Relaxed structures: BaO2

Superlattices of BaO2 and CaO2 were built with (110) interfaces. Each has n planes of Ba and then n of Ca, and n was varied. Each stands free: its atoms and lattice relaxed, so the two kinds of layer share one in-plane lattice. The two pure crystals are given unstrained, in the same structure.

BaO2 (I4/mmm), relaxed in PBEsol (Quantum ESPRESSO):
{"group": "I4/mmm", "cell": {"a": 3.785, "c": 6.78}, "sites": [["Ba", "2a", 0, 0, 0], ["O", "4e", 0, 0, 0.3915]]}

BaO2 (I4/mmm), relaxed in OFR2 (VASP):
{"group": "I4/mmm", "cell": {"a": 3.771, "c": 6.8}, "sites": [["Ba", "2a", 0, 0, 0], ["O", "4e", 0, 0, 0.3897]]}

BaCaO4 (Cmmm), 1 + 1 superlattice, unstable to distortion according to a learned potential, relaxed in PBEsol (Quantum ESPRESSO):
{"group": "Cmmm", "cell": {"a": 5.075, "b": 6.663, "c": 5.071}, "sites": [["Ba", "2c", 0, 0.5, 0.5], ["Ca", "2a", 0, 0, 0], ["O", "4i", 0, 0.3882, 0], ["O", "4j", 0, 0.1101, 0.5]]}

BaCaO4 (Cmmm), 1 + 1 superlattice, unstable to distortion according to a learned potential, relaxed in r2SCAN (VASP):
{"group": "Cmmm", "cell": {"a": 5.106, "b": 6.727, "c": 5.103}, "sites": [["Ba", "2c", 0, 0.5, 0.5], ["Ca", "2a", 0, 0, 0], ["O", "4i", 0, 0.3877, 0], ["O", "4j", 0, 0.1105, 0.5]]}

BaCaO4 (Cmmm), 1 + 1 superlattice, unstable to distortion according to a learned potential, relaxed in OFR2 (VASP):
{"group": "Cmmm", "cell": {"a": 5.06, "b": 6.686, "c": 5.058}, "sites": [["Ba", "2c", 0, 0.5, 0.5], ["Ca", "2a", 0, 0, 0], ["O", "4i", 0, 0.3863, 0], ["O", "4j", 0, 0.112, 0.5]]}

BaCaO4 (Cmme), 2 + 2 superlattice, unstable to distortion according to a learned potential, relaxed in PBEsol (Quantum ESPRESSO):
{"group": "Cmme", "cell": {"a": 5.092, "b": 6.765, "c": 9.892}, "sites": [["Ba", "4g", 0, 0.25, 0.3662], ["Ca", "4g", 0, 0.25, 0.886], ["O", "8m", 0, 0.1399, 0.1078], ["O", "8m", 0, 0.1413, 0.6485]]}

BaCaO4 (Cmme), 2 + 2 superlattice, unstable to distortion according to a learned potential, relaxed in r2SCAN (VASP):
{"group": "Cmme", "cell": {"a": 5.115, "b": 6.816, "c": 9.993}, "sites": [["Ba", "4g", 0, 0.25, 0.3662], ["Ca", "4g", 0, 0.25, 0.8856], ["O", "8m", 0, 0.1392, 0.1087], ["O", "8m", 0, 0.1407, 0.6483]]}

BaCaO4 (Cmme), 2 + 2 superlattice, unstable to distortion according to a learned potential, relaxed in OFR2 (VASP):
{"group": "Cmme", "cell": {"a": 5.069, "b": 6.775, "c": 9.901}, "sites": [["Ba", "4g", 0, 0.25, 0.3667], ["Ca", "4g", 0, 0.25, 0.8854], ["O", "8m", 0, 0.1378, 0.1089], ["O", "8m", 0, 0.1393, 0.6478]]}

CaO2 (I4/mmm), unstable to distortion according to a learned potential, relaxed in OFR2 (VASP):
{"group": "I4/mmm", "cell": {"a": 3.254, "c": 6.723}, "sites": [["Ca", "2a", 0, 0, 0], ["O", "4e", 0, 0, 0.3871]]}
